Ge3Si2C (P3m1)

The starting structure is that of Si (Fd-3m), with 1/2 of the Si replaced by Ge and 1/6 of the Si replaced by C in one ordered arrangement.

Method
The geometry is from PBEsol (GPAW, 500 eV cutoff) under symmetry constraints. Values from the machine-learned potential PET-OMat-S follow a separate relaxation.

Computing times, on virtual CPUs of a shared server
Method | k-points | One run
PBEsol (GPAW) | 12×12×4 | 68 s on 2 CPUs
PET-OMat-S | n/a | under 1 s on 1 CPU
One run is the wall time to compute the 6-atom cell from scratch, at fixed geometry with those k-points, plus any analysis of its bands, orbitals and charges, which differs between methods.

The density of states is a broadened average over interpolated bands, and can be 20% or more from the value at the Fermi level itself. The formation energy's elemental references include diamond-cubic C.

Structure
The crystal is trigonal, P3m1 (No. 156), with a = 3.715 Å, c = 9.147 Å. Its sites are C 1b (1/3, 2/3, 0.075); Si 1b (1/3, 2/3, 0.868), 1c (2/3, 1/3, 0.402); Ge 1a (0, 0, 0.767), 1a (0, 0, 0.500), 1c (2/3, 1/3, 0.139).

Properties
Property | PBEsol | PET-OMat-S
Formation energy (eV/atom) | 0.353 | 0.336
Volume per atom (Å³) | 18.22 | 18.59
Bulk modulus (GPa) | n/a | 82
Density of states at E_F (states/eV per atom) | 0.08 | n/a

It has no band gap in PBEsol.

Stability
At 0 K, PET-OMat-S finds no imaginary vibration in a supercell of 24 atoms. In PBEsol it is unstable against its elements.